Trigonal In3B5N5As3 from first principles

In3B5N5As3 was built from Al3B5N5P3 (P3m1; itself made from BN by substitution) by replacing P by As, then replacing Al by In.

Method
Structure relaxed by r2SCAN+rVV10 in the program VASP.

Computing times, on virtual CPUs of a shared Intel Xeon server
Method | k-points | One run
r2SCAN+rVV10 (VASP) | 13×13×1 | 4.7 min on 8 CPUs
OFR2 (VASP) | 13×13×1 | 9.8 min on 1 CPU
One run is the wall time to compute the 16-atom cell from scratch, at fixed geometry with those k-points, plus any analysis of its bands, orbitals and charges, which differs between methods.

A machine-learned potential finds that this structure, once disturbed, distorts and gains at least 465 meV per atom. The density of states is a broadened average over interpolated bands, and can be 20% or more from the value at the Fermi level itself.

Structure
The crystal is trigonal (P3m1). Its primitive cell in fractional coordinates:
a, b, c = 2.93, 2.93, 27.649 Å; α, β, γ = 90°, 90°, 120°
B 0 0 0.9716
B 0 0 0.3131
B 0.3333 0.6667 0.4237
B 0 0 0.7022
B 0.3333 0.6667 0.81
N 0.3333 0.6667 0.9723
N 0.3333 0.6667 0.3122
N 0.6667 0.3333 0.4106
N 0.3333 0.6667 0.4779
N 0.6667 0.3333 0.5782
In 0.3333 0.6667 0.0983
In 0 0 0.5232
In 0.3333 0.6667 0.6285
As 0.6667 0.3333 0.1918
As 0.3333 0.6667 0.7373
As 0.6667 0.3333 0.8493

Stability
In r2SCAN+rVV10 it is unstable against its elements.

Properties
Method | Formation energy (eV/atom) | Volume per atom (Å³) | Density of states within 0.4 eV of E_F (states/eV per atom)
r2SCAN+rVV10 | 0.383 | 12.85 | 0.30

It has no band gap in r2SCAN+rVV10, and the states at the Fermi level are mainly N p. SCAN in the program VASP has no result, as it failed a test of convergence.